Relaxed structures: HgZn3SeTe3

The amount of Al in HgZn3SeTe3 was varied, by putting it in place of one Hg atom (site 2 of 2) in cells of 48 and 32 atoms. In each cell the atoms and the lattice relaxed.

HgZn3SeTe3 (R3m), relaxed in r2SCAN (our DFT code):
{"group": "R3m", "cell": {"a": 4.32, "c": 85.242}, "sites": [["Hg", "3a", 0, 0, 0.0608], ["Hg", "3a", 0, 0, 0.4412], ["Se", "3a", 0, 0, 0.3408], ["Se", "3a", 0, 0, 0.8465], ["Te", "3a", 0, 0, 0.0934], ["Te", "3a", 0, 0, 0.2188], ["Te", "3a", 0, 0, 0.474], ["Te", "3a", 0, 0, 0.5935], ["Te", "3a", 0, 0, 0.7131], ["Te", "3a", 0, 0, 0.9683], ["Zn", "3a", 0, 0, 0.1879], ["Zn", "3a", 0, 0, 0.3121], ["Zn", "3a", 0, 0, 0.5626], ["Zn", "3a", 0, 0, 0.6821], ["Zn", "3a", 0, 0, 0.8177], ["Zn", "3a", 0, 0, 0.9373]]}

HgZn3SeTe3 (R3m), relaxed in PBEsol (our DFT code):
{"group": "R3m", "cell": {"a": 4.287, "c": 84.564}, "sites": [["Hg", "3a", 0, 0, 0.0608], ["Hg", "3a", 0, 0, 0.4412], ["Se", "3a", 0, 0, 0.341], ["Se", "3a", 0, 0, 0.8465], ["Te", "3a", 0, 0, 0.0934], ["Te", "3a", 0, 0, 0.2189], ["Te", "3a", 0, 0, 0.4739], ["Te", "3a", 0, 0, 0.5936], ["Te", "3a", 0, 0, 0.7131], ["Te", "3a", 0, 0, 0.9683], ["Zn", "3a", 0, 0, 0.1878], ["Zn", "3a", 0, 0, 0.3121], ["Zn", "3a", 0, 0, 0.5626], ["Zn", "3a", 0, 0, 0.682], ["Zn", "3a", 0, 0, 0.8177], ["Zn", "3a", 0, 0, 0.9373]]}

HgZn3SeTe3 (R3m), relaxed in vdW-DF2 (VASP):
{"group": "R3m", "cell": {"a": 4.507, "c": 89.053}, "sites": [["Hg", "3a", 0, 0, 0.5585], ["Hg", "3a", 0, 0, 0.9394], ["Se", "3a", 0, 0, 0.1533], ["Se", "3a", 0, 0, 0.6596], ["Te", "3a", 0, 0, 0.0319], ["Te", "3a", 0, 0, 0.2873], ["Te", "3a", 0, 0, 0.4065], ["Te", "3a", 0, 0, 0.5257], ["Te", "3a", 0, 0, 0.7809], ["Te", "3a", 0, 0, 0.9067], ["Zn", "3a", 0, 0, 0.0627], ["Zn", "3a", 0, 0, 0.182], ["Zn", "3a", 0, 0, 0.3182], ["Zn", "3a", 0, 0, 0.4373], ["Zn", "3a", 0, 0, 0.6883], ["Zn", "3a", 0, 0, 0.8117]]}

HgZn3SeTe3 (R3m), relaxed in HSE06 (our DFT code):
{"group": "R3m", "cell": {"a": 4.343, "c": 85.359}, "sites": [["Hg", "3a", 0, 0, 0.0608], ["Hg", "3a", 0, 0, 0.4407], ["Se", "3a", 0, 0, 0.3412], ["Se", "3a", 0, 0, 0.8462], ["Te", "3a", 0, 0, 0.0934], ["Te", "3a", 0, 0, 0.2187], ["Te", "3a", 0, 0, 0.4735], ["Te", "3a", 0, 0, 0.5936], ["Te", "3a", 0, 0, 0.7137], ["Te", "3a", 0, 0, 0.9685], ["Zn", "3a", 0, 0, 0.1876], ["Zn", "3a", 0, 0, 0.3123], ["Zn", "3a", 0, 0, 0.5625], ["Zn", "3a", 0, 0, 0.6826], ["Zn", "3a", 0, 0, 0.8172], ["Zn", "3a", 0, 0, 0.9374]]}

Al substituting for Hg (site 2 of 2) in HgZn3SeTe3 (R3m), 16.7% Al, relaxed in r2SCAN (our DFT code):
48
Lattice="0.0096 -7.4498 0.0082 -6.4661 3.7332 -0.0165 2.101 -1.213 -28.4675" pbc="T T T"
Zn -0.013 -7.43 -26.658
Zn -2.178 -3.712 -26.666
Zn -4.343 0.026 -26.678
Te -0.026 -4.947 -25.763
Te -2.186 -1.219 -25.789
Te -4.344 2.507 -25.78
Zn -0.03 -4.944 -23.116
Zn -2.19 -1.217 -23.138
Zn -4.348 2.51 -23.133
Te -4.344 -2.453 -22.241
Te -0.04 -2.458 -22.231
Te -2.197 1.266 -22.241
Zn -0.043 -2.457 -19.582
Zn -4.348 -2.45 -19.593
Zn -2.202 1.268 -19.593
Te -0.039 -7.42 -18.69
Te -2.199 -3.695 -18.698
Te -4.357 0.034 -18.698
Zn -0.042 -7.418 -16.034
Zn -2.202 -3.694 -16.042
Zn -4.36 0.036 -16.04
Se -4.36 -4.925 -15.366
Se -0.054 -4.934 -15.358
Se -2.199 -1.212 -15.373
Zn -4.361 -4.921 -12.923
Zn -0.058 -4.935 -12.915
Zn -2.195 -1.214 -12.933
Te -0.04 -2.459 -11.987
Te -4.362 -2.421 -12.031
Te -2.233 1.266 -12.031
Hg -0.05 -2.453 -9.196
Hg -4.322 -2.337 -9.24
Hg -2.286 1.189 -9.24
Te -0.026 -7.385 -8.022
Te -2.223 -3.724 -8.03
Te -4.391 0.054 -7.644
Hg -2.041 -3.729 -5.284
Hg 0.06 -0.09 -5.284
Al -4.282 -0.009 -5.009
Te 0.124 -4.979 -3.975
Te -2.209 -1.206 -3.986
Te -4.241 2.393 -3.992
Zn 0.064 -4.971 -1.277
Zn -2.145 -1.243 -1.28
Zn -4.278 2.441 -1.293
Se -2.098 -6.212 -0.66
Se -4.275 -2.515 -0.669
Se 0.012 -2.488 -0.668

Al substituting for Hg (site 2 of 2) in HgZn3SeTe3 (R3m), 16.7% Al, relaxed in PBEsol (our DFT code):
48
Lattice="0.0127 -7.3947 0.0077 -6.423 3.7083 -0.0154 2.0901 -1.2067 -28.2243" pbc="T T T"
Zn -4.318 0.031 -26.451
Zn -0.015 -7.373 -26.434
Zn -2.165 -3.681 -26.441
Te -2.176 -1.206 -25.571
Te -4.32 2.494 -25.561
Te -0.029 -4.908 -25.545
Zn -0.027 -4.908 -22.918
Zn -2.173 -1.208 -22.939
Zn -4.319 2.492 -22.933
Te -4.313 -2.433 -22.051
Te -2.182 1.258 -22.051
Te -0.039 -2.44 -22.04
Zn -4.311 -2.433 -19.423
Zn -0.035 -2.442 -19.412
Zn -2.181 1.256 -19.423
Te -0.03 -7.368 -18.528
Te -2.177 -3.67 -18.536
Te -4.322 0.033 -18.535
Zn -0.028 -7.369 -15.89
Zn -2.175 -3.672 -15.897
Zn -4.319 0.031 -15.893
Se -4.318 -4.892 -15.235
Se -0.042 -4.903 -15.227
Se -2.175 -1.207 -15.239
Zn -4.321 -4.888 -12.805
Zn -0.047 -4.903 -12.797
Zn -2.166 -1.212 -12.813
Te -4.322 -2.407 -11.92
Te -0.03 -2.445 -11.874
Te -2.209 1.253 -11.92
Hg -4.278 -2.352 -9.158
Hg -2.234 1.187 -9.158
Hg -0.019 -2.451 -9.109
Te -2.189 -3.701 -7.955
Te -0.009 -7.342 -7.947
Te -4.338 0.042 -7.632
Hg -2.057 -3.692 -5.224
Hg 0.036 -0.066 -5.224
Al -4.268 0.001 -4.998
Te -2.204 -1.19 -3.956
Te -4.234 2.394 -3.963
Te 0.1 -4.932 -3.948
Zn 0.057 -4.929 -1.266
Zn -2.137 -1.229 -1.268
Zn -4.258 2.43 -1.281
Se -2.092 -6.16 -0.667
Se -4.254 -2.488 -0.675
Se 0.003 -2.464 -0.673

Al substituting for Hg (site 2 of 2) in HgZn3SeTe3 (R3m), 16.7% Al, relaxed in vdW-DF2 (VASP):
48
Lattice="0.0013 -7.7705 0.021 -6.7313 3.8863 -0.042 2.1055 -1.2156 -29.7045" pbc="T T T"
Zn -0.072 -7.724 -27.795
Zn -2.32 -3.845 -27.816
Zn -4.574 0.051 -27.837
Te -4.568 -5.131 -26.895
Te -0.082 -5.133 -26.874
Te -2.328 -1.246 -26.911
Zn -2.337 -1.241 -24.15
Zn -4.581 2.643 -24.161
Zn -0.092 -5.125 -24.119
Te -4.583 -2.532 -23.221
Te -0.099 -2.533 -23.2
Te -2.341 1.35 -23.221
Zn -4.591 -2.524 -20.464
Zn -2.352 1.354 -20.464
Zn -0.11 -2.526 -20.444
Te -0.108 -7.706 -19.506
Te -2.354 -3.823 -19.527
Te -4.603 0.068 -19.54
Zn -0.111 -7.701 -16.754
Zn -2.36 -3.823 -16.775
Zn -4.609 0.071 -16.785
Se -2.366 -1.224 -16.07
Se -4.603 -5.1 -16.044
Se -0.127 -5.119 -16.023
Zn -0.128 -5.153 -13.475
Zn -4.574 -5.082 -13.496
Zn -2.4 -1.204 -13.542
Te -0.119 -2.521 -12.63
Te -4.609 -2.487 -12.527
Te -2.393 1.351 -12.527
Hg -0.327 -2.401 -9.771
Hg -4.533 -2.259 -9.568
Hg -2.553 1.17 -9.568
Te -0.075 -7.653 -8.376
Te -2.383 -3.877 -8.397
Te -4.784 0.172 -7.86
Hg -2.026 -3.908 -5.533
Hg 0.129 -0.176 -5.533
Al -4.391 -0.055 -5.188
Te -4.338 2.435 -4.186
Te 0.211 -5.232 -4.144
Te -2.265 -1.282 -4.15
Zn -6.628 -1.313 -1.379
Zn -4.42 2.512 -1.379
Zn -2.205 -1.317 -1.319
Se -2.156 -6.504 -0.665
Se -4.419 -2.65 -0.686
Se 0.042 -2.614 -0.671

Al substituting for Hg (site 2 of 2) in HgZn3SeTe3 (R3m), 16.7% Al, relaxed in HSE06 (our DFT code):
48
Lattice="0.0023 -7.5004 0.0019 -6.4991 3.7523 -0.0038 2.1538 -1.2435 -28.5186" pbc="T T T"
Zn 0.008 -7.497 -26.729
Zn -2.165 -3.757 -26.731
Zn -4.338 0.005 -26.733
Te 0 -5 -25.825
Te -2.167 -1.249 -25.845
Te -4.334 2.502 -25.829
Zn -0.004 -4.997 -23.165
Zn -2.171 -1.246 -23.18
Zn -4.338 2.505 -23.169
Te -4.337 -2.493 -22.278
Te -0.008 -2.495 -22.276
Te -2.174 1.253 -22.278
Zn -4.343 -2.49 -19.617
Zn -0.013 -2.492 -19.615
Zn -2.18 1.257 -19.617
Te -0.011 -7.492 -18.721
Te -2.179 -3.742 -18.723
Te -4.347 0.01 -18.72
Zn -2.184 -3.739 -16.054
Zn -0.019 0.011 -16.054
Zn -4.352 0.013 -16.048
Se -4.35 -4.982 -15.366
Se -0.023 -4.992 -15.364
Se -2.181 -1.241 -15.367
Zn -4.352 -4.977 -12.909
Zn -0.028 -4.993 -12.907
Zn -2.177 -1.243 -12.911
Te -4.352 -2.466 -11.992
Te -0.004 -2.498 -11.99
Te -2.205 1.253 -11.992
Hg 0.03 -2.517 -9.201
Hg -4.341 -2.444 -9.205
Hg -2.219 1.231 -9.205
Te -0.009 -7.493 -8.034
Te -2.177 -3.744 -8.035
Te -4.343 0.008 -7.722
Hg -2.149 -3.755 -5.273
Hg 0.013 -0.011 -5.273
Al -4.324 -0.003 -5.074
Te 0.099 -4.957 -4.038
Te -2.246 -1.203 -4.041
Te -4.321 2.396 -4.042
Zn 0.044 -4.992 -1.289
Zn -2.18 -1.241 -1.291
Zn -4.319 2.461 -1.293
Se -2.132 -6.247 -0.695
Se -4.318 -2.528 -0.696
Se -0.005 -2.497 -0.695

Al substituting for Hg (site 2 of 2) in HgZn3SeTe3 (R3m), 25% Al, relaxed in r2SCAN (our DFT code):
32
Lattice="-2.1537 3.7303 0 2.1537 3.7303 0 -2.1537 1.2434 -56.9457" pbc="T T T"
Zn -2.154 6.217 -55.147
Te 0 4.974 -54.245
Zn 0 4.974 -51.611
Te -2.154 3.73 -50.711
Zn -2.154 3.73 -48.077
Te -2.154 6.217 -47.178
Zn -2.154 6.217 -44.539
Se 0 4.974 -43.843
Zn 0 4.974 -41.396
Te -2.154 3.73 -40.484
Hg -2.154 3.73 -37.65
Te -2.154 6.217 -36.169
Al -2.154 6.217 -33.596
Te 0 4.974 -32.503
Zn 0 4.974 -29.712
Se -2.154 3.73 -29.151
Zn -2.154 3.73 -26.667
Te 0 2.487 -25.785
Zn 0 2.487 -23.127
Te 0 4.974 -22.247
Zn 0 4.974 -19.59
Te -2.154 3.73 -18.711
Zn -2.154 3.73 -16.047
Se 0 2.487 -15.381
Zn 0 2.487 -12.915
Te 0 4.974 -12.031
Hg 0 4.974 -9.232
Te -2.154 3.73 -7.989
Hg -2.154 3.73 -5.207
Te 0 2.487 -3.971
Zn 0 2.487 -1.331
Se 0 4.974 -0.653

Al substituting for Hg (site 2 of 2) in HgZn3SeTe3 (R3m), 25% Al, relaxed in PBEsol (our DFT code):
32
Lattice="-2.1402 3.707 0 2.1402 3.707 0 -2.1402 1.2357 -56.3899" pbc="T T T"
Zn -2.14 6.178 -54.603
Te 0 4.943 -53.713
Zn 0 4.943 -51.097
Te -2.14 3.707 -50.208
Zn -2.14 3.707 -47.592
Te -2.14 6.178 -46.703
Zn -2.14 6.178 -44.077
Se 0 4.943 -43.4
Zn 0 4.943 -40.974
Te -2.14 3.707 -40.065
Hg -2.14 3.707 -37.282
Te -2.14 6.178 -35.882
Al -2.14 6.178 -33.289
Te 0 4.943 -32.208
Zn 0 4.943 -29.432
Se -2.14 3.707 -28.889
Zn -2.14 3.707 -26.418
Te 0 2.471 -25.543
Zn 0 2.471 -22.906
Te 0 4.943 -22.034
Zn 0 4.943 -19.399
Te -2.14 3.707 -18.528
Zn -2.14 3.707 -15.882
Se 0 2.471 -15.232
Zn 0 2.471 -12.783
Te 0 4.943 -11.905
Hg 0 4.943 -9.136
Te -2.14 3.707 -7.909
Hg -2.14 3.707 -5.153
Te 0 2.471 -3.936
Zn 0 2.471 -1.31
Se 0 4.943 -0.653

Al substituting for Hg (site 2 of 2) in HgZn3SeTe3 (R3m), 25% Al, relaxed in vdW-DF2 (VASP):
32
Lattice="-2.2448 3.8882 0 2.2448 3.8882 0 -2.2448 1.2961 -59.4539" pbc="T T T"
Zn -2.245 6.48 -57.527
Te 0 5.184 -56.599
Zn 0 5.184 -53.858
Te -2.245 3.888 -52.921
Zn -2.245 3.888 -50.176
Te -2.245 6.48 -49.246
Zn -2.245 6.48 -46.505
Se 0 5.184 -45.755
Zn 0 5.184 -43.213
Te -2.245 3.888 -42.264
Hg -2.245 3.888 -39.304
Te -2.245 6.48 -37.738
Al -2.245 6.48 -35.09
Te 0 5.184 -33.966
Zn 0 5.184 -31.033
Se -2.245 3.888 -30.437
Zn -2.245 3.888 -27.845
Te 0 2.592 -26.929
Zn 0 2.592 -24.162
Te 0 5.184 -23.245
Zn 0 5.184 -20.482
Te -2.245 3.888 -19.567
Zn -2.245 3.888 -16.807
Se 0 2.592 -16.087
Zn 0 2.592 -13.528
Te 0 5.184 -12.601
Hg 0 5.184 -9.669
Te -2.245 3.888 -8.337
Hg -2.245 3.888 -5.418
Te 0 2.592 -4.105
Zn 0 2.592 -1.353
Se 0 5.184 -0.63

Al substituting for Hg (site 2 of 2) in HgZn3SeTe3 (R3m), 25% Al, relaxed in HSE06 (our DFT code):
32
Lattice="-2.1668 3.7531 0 2.1668 3.7531 0 -2.1668 1.251 -56.9587" pbc="T T T"
Zn -2.167 6.255 -55.173
Te 0 5.004 -54.267
Zn 0 5.004 -51.618
Te -2.167 3.753 -50.715
Zn -2.167 3.753 -48.066
Te -2.167 6.255 -47.164
Zn -2.167 6.255 -44.51
Se 0 5.004 -43.808
Zn 0 5.004 -41.348
Te -2.167 3.753 -40.426
Hg -2.167 3.753 -37.609
Te -2.167 6.255 -36.221
Al -2.167 6.255 -33.619
Te 0 5.004 -32.592
Zn 0 5.004 -29.779
Se -2.167 3.753 -29.205
Zn -2.167 3.753 -26.706
Te 0 2.502 -25.819
Zn 0 2.502 -23.145
Te 0 5.004 -22.263
Zn 0 5.004 -19.592
Te -2.167 3.753 -18.711
Zn -2.167 3.753 -16.035
Se 0 2.502 -15.364
Zn 0 2.502 -12.882
Te 0 5.004 -11.995
Hg 0 5.004 -9.193
Te -2.167 3.753 -7.998
Hg -2.167 3.753 -5.209
Te 0 2.502 -4.02
Zn 0 2.502 -1.364
Se 0 5.004 -0.682
